Relaxed structures: Cu2GeTe3

One point defect at a time was put into Cu2GeTe3: Cu vacancy (site 2 of 3); Ge vacancy; Te vacancy (site 3 of 3). The perfect cell has 24 atoms. Its lattice was held, and the atoms relaxed.

A neutral Cu vacancy (site 2 of 3) in Cu2GeTe3 (Fdd2), 24-atom cell, relaxed in r2SCAN:
23
Lattice="-4.238 0 -5.9812 4.238 0 -5.9812 -4.238 -12.6955 0" pbc="T T T"
Cu 0 0 -11.894
Te -2.067 -8.397 -10.561
Te -2.171 -4.298 -10.561
Ge -2.297 -10.64 -9.027
Cu -2.119 -6.348 -8.983
Ge -1.941 -2.056 -9.027
Te -4.258 -6.409 -7.579
Te 0.02 -6.287 -7.579
Te -4.3 -10.692 -7.393
Te 0.062 -2.003 -7.393
Cu -4.184 -8.505 -6.097
Ge -0.105 -8.447 -6.061
Ge -4.133 -4.249 -6.061
Cu -0.054 -4.19 -6.097
Te -6.252 -12.665 -4.642
Te 2.014 -0.03 -4.642
Te -2.188 -8.499 -4.455
Te -2.05 -4.196 -4.455
Cu -2.003 -10.68 -3.093
Cu -2.119 -6.348 -3.07
Cu -2.235 -2.015 -3.093
Te -4.194 -10.672 -1.609
Te -0.045 -2.024 -1.609

A neutral Cu vacancy (site 2 of 3) in Cu2GeTe3 (Fdd2), 24-atom cell, relaxed in PBEsol:
23
Lattice="-4.2056 0 -5.9395 4.2056 0 -5.9395 -4.2056 -12.5885 0" pbc="T T T"
Cu 0 0 -11.816
Te -2.034 -8.316 -10.483
Te -2.172 -4.273 -10.483
Ge -2.283 -10.562 -8.964
Ge -1.923 -2.027 -8.964
Cu -2.103 -6.294 -8.914
Te -4.227 -6.399 -7.534
Te 0.022 -6.19 -7.534
Te -4.291 -10.666 -7.304
Te 0.085 -1.922 -7.304
Cu -4.155 -8.471 -6.049
Ge -0.102 -8.365 -6.022
Ge -4.103 -4.223 -6.022
Cu -0.05 -4.118 -6.049
Te -6.177 -12.57 -4.657
Te 1.972 -0.018 -4.657
Te -2.188 -8.437 -4.406
Te -2.017 -4.151 -4.406
Cu -1.984 -10.607 -3.071
Cu -2.222 -1.981 -3.071
Cu -2.103 -6.294 -3.049
Te -4.143 -10.599 -1.606
Te -0.063 -1.989 -1.606

A neutral Ge vacancy in Cu2GeTe3 (Fdd2), 24-atom cell, relaxed in r2SCAN:
23
Lattice="-4.238 0 -5.9812 4.238 0 -5.9812 -4.238 -12.6955 0" pbc="T T T"
Te -2.041 -8.354 -10.57
Te -2.078 -4.261 -10.601
Ge -2.222 -10.632 -9.075
Cu -2.181 -6.262 -8.991
Ge -2.184 -2.156 -9.016
Te 0.015 -6.245 -7.612
Te -4.319 -10.57 -7.464
Te -4.223 -6.245 -7.5
Te 0.031 -2.14 -7.513
Cu -4.165 -8.379 -6.135
Ge -0.087 -8.394 -6.076
Cu -0.017 -0.03 -6.056
Cu -0.031 -4.219 -5.955
Te -2.146 -12.681 -4.594
Te -2.131 -0.106 -4.613
Te -2.19 -8.424 -4.469
Te -2.086 -4.249 -4.497
Cu -2.07 -10.597 -3.102
Cu -2.012 -6.29 -3.015
Cu -2.077 -2.175 -3.048
Te -4.186 -10.677 -1.581
Te -0.048 -2.228 -1.459
Cu -0.031 -0.082 -0.066

A neutral Ge vacancy in Cu2GeTe3 (Fdd2), 24-atom cell, relaxed in PBEsol:
23
Lattice="-4.2056 0 -5.9395 4.2056 0 -5.9395 -4.2056 -12.5885 0" pbc="T T T"
Te -2.025 -4.237 -10.578
Te -2.004 -8.255 -10.49
Ge -2.204 -10.55 -9.015
Ge -2.172 -2.154 -8.955
Cu -2.163 -6.197 -8.939
Te 0.018 -6.167 -7.579
Te 0.05 -2.126 -7.451
Te -4.301 -10.46 -7.389
Te -4.18 -6.127 -7.426
Cu -4.126 -8.273 -6.087
Ge -0.084 -8.323 -6.033
Cu -0.018 -0.022 -6.017
Cu -0.03 -4.189 -5.914
Te -2.135 -12.557 -4.563
Te -2.116 -0.151 -4.59
Te -2.121 -4.217 -4.517
Te -2.188 -8.332 -4.411
Cu -2.059 -10.496 -3.069
Cu -1.989 -6.218 -2.988
Cu -2.059 -2.179 -3.024
Te -4.141 -10.625 -1.562
Te -0.07 -2.281 -1.418
Cu -0.038 -0.119 -0.065

A neutral Te vacancy (site 3 of 3) in Cu2GeTe3 (Fdd2), 24-atom cell, relaxed in r2SCAN:
23
Lattice="-4.238 0 -5.9812 4.238 0 -5.9812 -4.238 -12.6955 0" pbc="T T T"
Cu -0.024 -0.419 -11.627
Te -2.18 -8.402 -10.542
Te -2.234 -4.313 -10.55
Cu -2.119 -6.355 -8.974
Ge -2.053 -2.068 -9.036
Ge -1.812 -10.456 -8.773
Te -4.284 -6.414 -7.601
Te -4.213 -10.511 -7.513
Te -0.031 -6.364 -7.509
Te 0.042 -2.09 -7.454
Ge -0.112 -8.786 -6.284
Cu -4.337 -12.631 -6.102
Ge -4.193 -4.279 -6.055
Cu -0.111 -4.239 -6.07
Cu -4.282 -8.44 -6.012
Te -2.241 -12.616 -4.597
Te -2.165 -8.366 -4.552
Te -6.345 -12.563 -4.533
Te -2.099 -4.198 -4.46
Cu -1.601 -10.511 -3.429
Cu -2.239 -2.002 -3.139
Cu -2.189 -6.304 -3.01
Te -0.124 -2.031 -1.603

A neutral Te vacancy (site 3 of 3) in Cu2GeTe3 (Fdd2), 24-atom cell, relaxed in PBEsol:
23
Lattice="-4.2056 0 -5.9395 4.2056 0 -5.9395 -4.2056 -12.5885 0" pbc="T T T"
Cu 0.006 -0.424 -11.518
Te -2.188 -8.328 -10.487
Te -2.234 -4.297 -10.481
Ge -2.032 -2.053 -8.978
Cu -2.116 -6.306 -8.922
Ge -1.774 -10.329 -8.683
Te -4.259 -6.388 -7.563
Te -4.186 -10.419 -7.458
Te -0.044 -6.312 -7.469
Te 0.063 -2.074 -7.384
Ge -0.148 -8.749 -6.274
Cu -4.297 -12.524 -6.06
Cu -4.274 -8.37 -5.965
Ge -4.157 -4.248 -6.011
Cu -0.113 -4.211 -6.031
Te -2.212 -12.495 -4.589
Te -6.265 -12.451 -4.477
Te -2.174 -8.281 -4.526
Te -2.06 -4.159 -4.407
Cu -1.568 -10.41 -3.426
Cu -2.215 -1.984 -3.104
Cu -2.179 -6.248 -2.987
Te -0.13 -1.997 -1.583
